Relaxed structures: La2Co2GeSi

In La2Co2GeSi, one Ge atom in 4 was replaced by Ga or As. All runs used one cell of 24 atoms, in which the atoms and the lattice relaxed.

La2Co2GeSi (P4mm), spin-polarized, relaxed in PBEsol:
{"group": "P4mm", "cell": {"a": 4.057, "c": 7.092}, "sites": [["Co", "2c", 0, 0.5, 0.3056], ["Ge", "1b", 0.5, 0.5, 0.4827], ["La", "1a", 0, 0, 0.6242], ["La", "1b", 0.5, 0.5, 0.9991], ["Si", "1a", 0, 0, 0.1476]]}

Ga substituting for Ge in La2Co2GeSi (P4mm), 1 in 4, spin-polarized, relaxed in PBEsol:
{"group": "I4mm", "cell": {"a": 8.098, "c": 14.239}, "sites": [["Co", "8d", 0, 0.2498, 0.8473], ["Co", "8d", 0, 0.2538, 0.3478], ["Ga", "2a", 0, 0, 0.2591], ["Ge", "2a", 0, 0, 0.7585], ["Ge", "4b", 0, 0.5, 0.2576], ["La", "2a", 0, 0, 0.5003], ["La", "2a", 0, 0, 0.9998], ["La", "4b", 0, 0.5, 0.0012], ["La", "8c", 0.2499, 0.2499, 0.6877], ["Si", "8c", 0.2497, 0.2497, 0.4261]]}

Ga substituting for Ge in La2Co2GeSi (P4mm), 1 in 4, spin-polarized, relaxed in r2SCAN (doubtful):
{"group": "I4mm", "cell": {"a": 8.302, "c": 14.261}, "sites": [["Co", "8d", 0, 0.2504, 0.8471], ["Co", "8d", 0, 0.254, 0.3479], ["Ga", "2a", 0, 0, 0.2622], ["Ge", "2a", 0, 0, 0.7609], ["Ge", "4b", 0, 0.5, 0.2596], ["La", "2a", 0, 0, 0.4965], ["La", "2a", 0, 0, 0.9959], ["La", "4b", 0, 0.5, 0.4978], ["La", "8c", 0.2497, 0.2497, 0.6918], ["Si", "8c", 0.2498, 0.2498, 0.4232]]}

As substituting for Ge in La2Co2GeSi (P4mm), 1 in 4, spin-polarized, relaxed in PBEsol:
{"group": "I4mm", "cell": {"a": 8.122, "c": 14.137}, "sites": [["As", "2a", 0, 0, 0.2581], ["Co", "8d", 0, 0.2482, 0.3471], ["Co", "8d", 0, 0.2493, 0.8469], ["Ge", "2a", 0, 0, 0.757], ["Ge", "4b", 0, 0.5, 0.259], ["La", "2a", 0, 0, 0.0009], ["La", "2a", 0, 0, 0.5004], ["La", "4b", 0, 0.5, 0.4998], ["La", "8c", 0.2496, 0.2496, 0.1884], ["Si", "8c", 0.2494, 0.2494, 0.9267]]}

As substituting for Ge in La2Co2GeSi (P4mm), 1 in 4, spin-polarized, relaxed in r2SCAN (doubtful):
{"group": "I4mm", "cell": {"a": 8.289, "c": 14.242}, "sites": [["As", "2a", 0, 0, 0.2587], ["Co", "8d", 0, 0.248, 0.3472], ["Co", "8d", 0, 0.2496, 0.8469], ["Ge", "2a", 0, 0, 0.7591], ["Ge", "4b", 0, 0.5, 0.261], ["La", "2a", 0, 0, 0.4969], ["La", "2a", 0, 0, 0.9973], ["La", "4b", 0, 0.5, 0.4962], ["La", "8c", 0.2498, 0.2498, 0.1925], ["Si", "8c", 0.2494, 0.2494, 0.9245]]}
